Relaxed structures: Hf2Pd3Ag

A uniaxial stress strained Hf2Pd3Ag along [001]. Positive strain is tensile. The atoms and the rest of the lattice relaxed, so that the only stress is the imposed one.

Hf2Pd3Ag (P4mm), relaxed in HSEsol+SOC (our DFT code):
{"group": "P4mm", "cell": {"a": 3.416, "c": 8.619}, "sites": [["Ag", "1b", 0.5, 0.5, 0.8172], ["Hf", "1a", 0, 0, 0.9994], ["Hf", "1b", 0.5, 0.5, 0.4816], ["Pd", "1a", 0, 0, 0.3243], ["Pd", "1a", 0, 0, 0.6494], ["Pd", "1b", 0.5, 0.5, 0.145]]}

Hf2Pd3Ag (P4mm), relaxed in HSE06 (our DFT code):
{"group": "P4mm", "cell": {"a": 3.45, "c": 8.717}, "sites": [["Ag", "1b", 0.5, 0.5, 0.8173], ["Hf", "1a", 0, 0, 0.0005], ["Hf", "1b", 0.5, 0.5, 0.4813], ["Pd", "1a", 0, 0, 0.3247], ["Pd", "1a", 0, 0, 0.6486], ["Pd", "1b", 0.5, 0.5, 0.1445]]}

Hf2Pd3Ag (P4mm), -0.5% uniaxial strain along [001], relaxed in r2SCAN (our DFT code):
{"group": "P4mm", "cell": {"a": 3.45, "c": 8.652}, "sites": [["Ag", "1b", 0.5, 0.5, 0.817], ["Hf", "1a", 0, 0, 0.9992], ["Hf", "1b", 0.5, 0.5, 0.4814], ["Pd", "1a", 0, 0, 0.3243], ["Pd", "1a", 0, 0, 0.6498], ["Pd", "1b", 0.5, 0.5, 0.1452]]}

Hf2Pd3Ag (P4mm), -0.5% uniaxial strain along [001], relaxed in PBEsol (our DFT code):
{"group": "P4mm", "cell": {"a": 3.43, "c": 8.575}, "sites": [["Ag", "1b", 0.5, 0.5, 0.817], ["Hf", "1a", 0, 0, 0.9984], ["Hf", "1b", 0.5, 0.5, 0.4816], ["Pd", "1a", 0, 0, 0.3238], ["Pd", "1a", 0, 0, 0.6502], ["Pd", "1b", 0.5, 0.5, 0.1459]]}

Hf2Pd3Ag (P4mm), -0.5% uniaxial strain along [001], relaxed in BEEF-vdW (VASP):
{"group": "P4mm", "cell": {"a": 3.483, "c": 8.787}, "sites": [["Ag", "1b", 0.5, 0.5, 0.8176], ["Hf", "1a", 0, 0, 0.0002], ["Hf", "1b", 0.5, 0.5, 0.4811], ["Pd", "1a", 0, 0, 0.3247], ["Pd", "1a", 0, 0, 0.6481], ["Pd", "1b", 0.5, 0.5, 0.1451]]}

Hf2Pd3Ag (P4mm), -0.5% uniaxial strain along [001], relaxed in HSEsol+SOC (our DFT code):
{"group": "P4mm", "cell": {"a": 3.422, "c": 8.576}, "sites": [["Ag", "1b", 0.5, 0.5, 0.8171], ["Hf", "1a", 0, 0, 0.9991], ["Hf", "1b", 0.5, 0.5, 0.4815], ["Pd", "1a", 0, 0, 0.3241], ["Pd", "1a", 0, 0, 0.6499], ["Pd", "1b", 0.5, 0.5, 0.1451]]}

Hf2Pd3Ag (P4mm), -0.5% uniaxial strain along [001], relaxed in HSE06 (our DFT code):
{"group": "P4mm", "cell": {"a": 3.455, "c": 8.674}, "sites": [["Ag", "1b", 0.5, 0.5, 0.8172], ["Hf", "1a", 0, 0, 0.0002], ["Hf", "1b", 0.5, 0.5, 0.4812], ["Pd", "1a", 0, 0, 0.3245], ["Pd", "1a", 0, 0, 0.6491], ["Pd", "1b", 0.5, 0.5, 0.1446]]}

Hf2Pd3Ag (P4mm), +0.5% uniaxial strain along [001], relaxed in r2SCAN (our DFT code):
{"group": "P4mm", "cell": {"a": 3.44, "c": 8.739}, "sites": [["Ag", "1b", 0.5, 0.5, 0.8171], ["Hf", "1a", 0, 0, 0.9999], ["Hf", "1b", 0.5, 0.5, 0.4815], ["Pd", "1a", 0, 0, 0.3246], ["Pd", "1a", 0, 0, 0.6488], ["Pd", "1b", 0.5, 0.5, 0.145]]}

Hf2Pd3Ag (P4mm), +0.5% uniaxial strain along [001], relaxed in PBEsol (our DFT code):
{"group": "P4mm", "cell": {"a": 3.419, "c": 8.661}, "sites": [["Ag", "1b", 0.5, 0.5, 0.8171], ["Hf", "1a", 0, 0, 0.9989], ["Hf", "1b", 0.5, 0.5, 0.4817], ["Pd", "1a", 0, 0, 0.3241], ["Pd", "1a", 0, 0, 0.6493], ["Pd", "1b", 0.5, 0.5, 0.1458]]}

Hf2Pd3Ag (P4mm), +0.5% uniaxial strain along [001], relaxed in BEEF-vdW (VASP):
{"group": "P4mm", "cell": {"a": 3.473, "c": 8.876}, "sites": [["Ag", "1b", 0.5, 0.5, 0.8178], ["Hf", "1a", 0, 0, 0.0009], ["Hf", "1b", 0.5, 0.5, 0.4812], ["Pd", "1a", 0, 0, 0.325], ["Pd", "1a", 0, 0, 0.6471], ["Pd", "1b", 0.5, 0.5, 0.145]]}

Hf2Pd3Ag (P4mm), +0.5% uniaxial strain along [001], relaxed in HSEsol+SOC (our DFT code):
{"group": "P4mm", "cell": {"a": 3.411, "c": 8.663}, "sites": [["Ag", "1b", 0.5, 0.5, 0.8172], ["Hf", "1a", 0, 0, 0.9998], ["Hf", "1b", 0.5, 0.5, 0.4816], ["Pd", "1a", 0, 0, 0.3245], ["Pd", "1a", 0, 0, 0.6489], ["Pd", "1b", 0.5, 0.5, 0.1449]]}

Hf2Pd3Ag (P4mm), +0.5% uniaxial strain along [001], relaxed in HSE06 (our DFT code):
{"group": "P4mm", "cell": {"a": 3.445, "c": 8.761}, "sites": [["Ag", "1b", 0.5, 0.5, 0.8174], ["Hf", "1a", 0, 0, 0.0009], ["Hf", "1b", 0.5, 0.5, 0.4813], ["Pd", "1a", 0, 0, 0.3248], ["Pd", "1a", 0, 0, 0.648], ["Pd", "1b", 0.5, 0.5, 0.1444]]}

Hf2Pd3Ag (P4mm), +1% uniaxial strain along [001], relaxed in r2SCAN (our DFT code):
{"group": "P4mm", "cell": {"a": 3.434, "c": 8.782}, "sites": [["Ag", "1b", 0.5, 0.5, 0.8172], ["Hf", "1a", 0, 0, 0.0002], ["Hf", "1b", 0.5, 0.5, 0.4816], ["Pd", "1a", 0, 0, 0.3247], ["Pd", "1a", 0, 0, 0.6483], ["Pd", "1b", 0.5, 0.5, 0.145]]}

Hf2Pd3Ag (P4mm), +1% uniaxial strain along [001], relaxed in PBEsol (our DFT code):
{"group": "P4mm", "cell": {"a": 3.414, "c": 8.704}, "sites": [["Ag", "1b", 0.5, 0.5, 0.8172], ["Hf", "1a", 0, 0, 0.9992], ["Hf", "1b", 0.5, 0.5, 0.4818], ["Pd", "1a", 0, 0, 0.3242], ["Pd", "1a", 0, 0, 0.6488], ["Pd", "1b", 0.5, 0.5, 0.1457]]}

Hf2Pd3Ag (P4mm), +1% uniaxial strain along [001], relaxed in BEEF-vdW (VASP):
{"group": "P4mm", "cell": {"a": 3.467, "c": 8.92}, "sites": [["Ag", "1b", 0.5, 0.5, 0.8178], ["Hf", "1a", 0, 0, 0.0012], ["Hf", "1b", 0.5, 0.5, 0.4812], ["Pd", "1a", 0, 0, 0.3252], ["Pd", "1a", 0, 0, 0.6465], ["Pd", "1b", 0.5, 0.5, 0.1449]]}

Hf2Pd3Ag (P4mm), +1% uniaxial strain along [001], relaxed in HSEsol+SOC (our DFT code):
{"group": "P4mm", "cell": {"a": 3.406, "c": 8.706}, "sites": [["Ag", "1b", 0.5, 0.5, 0.8173], ["Hf", "1a", 0, 0, 0.0001], ["Hf", "1b", 0.5, 0.5, 0.4817], ["Pd", "1a", 0, 0, 0.3246], ["Pd", "1a", 0, 0, 0.6484], ["Pd", "1b", 0.5, 0.5, 0.1448]]}

Hf2Pd3Ag (P4mm), +1% uniaxial strain along [001], relaxed in HSE06 (our DFT code):
{"group": "P4mm", "cell": {"a": 3.44, "c": 8.805}, "sites": [["Ag", "1b", 0.5, 0.5, 0.8175], ["Hf", "1a", 0, 0, 0.0013], ["Hf", "1b", 0.5, 0.5, 0.4813], ["Pd", "1a", 0, 0, 0.325], ["Pd", "1a", 0, 0, 0.6475], ["Pd", "1b", 0.5, 0.5, 0.1444]]}

Hf2Pd3Ag (P4mm), +1% uniaxial strain along [001], other dimensions held, relaxed in r2SCAN (our DFT code):
{"group": "P4mm", "cell": {"a": 3.445, "c": 8.782}, "sites": [["Ag", "1b", 0.5, 0.5, 0.8172], ["Hf", "1a", 0, 0, 0.0004], ["Hf", "1b", 0.5, 0.5, 0.4815], ["Pd", "1a", 0, 0, 0.3248], ["Pd", "1a", 0, 0, 0.6483], ["Pd", "1b", 0.5, 0.5, 0.1448]]}

Hf2Pd3Ag (P4mm), +1% uniaxial strain along [001], other dimensions held, relaxed in PBEsol (our DFT code):
{"group": "P4mm", "cell": {"a": 3.424, "c": 8.704}, "sites": [["Ag", "1b", 0.5, 0.5, 0.8172], ["Hf", "1a", 0, 0, 0.9994], ["Hf", "1b", 0.5, 0.5, 0.4817], ["Pd", "1a", 0, 0, 0.3243], ["Pd", "1a", 0, 0, 0.6488], ["Pd", "1b", 0.5, 0.5, 0.1456]]}

Hf2Pd3Ag (P4mm), +1% uniaxial strain along [001], other dimensions held, relaxed in BEEF-vdW (VASP):
{"group": "P4mm", "cell": {"a": 3.478, "c": 8.92}, "sites": [["Ag", "1b", 0.5, 0.5, 0.8179], ["Hf", "1a", 0, 0, 0.0014], ["Hf", "1b", 0.5, 0.5, 0.4811], ["Pd", "1a", 0, 0, 0.3252], ["Pd", "1a", 0, 0, 0.6464], ["Pd", "1b", 0.5, 0.5, 0.1448]]}

Hf2Pd3Ag (P4mm), +1% uniaxial strain along [001], other dimensions held, relaxed in HSEsol+SOC (our DFT code):
{"group": "P4mm", "cell": {"a": 3.416, "c": 8.706}, "sites": [["Ag", "1b", 0.5, 0.5, 0.8173], ["Hf", "1a", 0, 0, 0.0003], ["Hf", "1b", 0.5, 0.5, 0.4816], ["Pd", "1a", 0, 0, 0.3247], ["Pd", "1a", 0, 0, 0.6484], ["Pd", "1b", 0.5, 0.5, 0.1447]]}

Hf2Pd3Ag (P4mm), +1% uniaxial strain along [001], other dimensions held, relaxed in HSE06 (our DFT code):
{"group": "P4mm", "cell": {"a": 3.45, "c": 8.805}, "sites": [["Ag", "1b", 0.5, 0.5, 0.8175], ["Hf", "1a", 0, 0, 0.0015], ["Hf", "1b", 0.5, 0.5, 0.4812], ["Pd", "1a", 0, 0, 0.325], ["Pd", "1a", 0, 0, 0.6474], ["Pd", "1b", 0.5, 0.5, 0.1442]]}
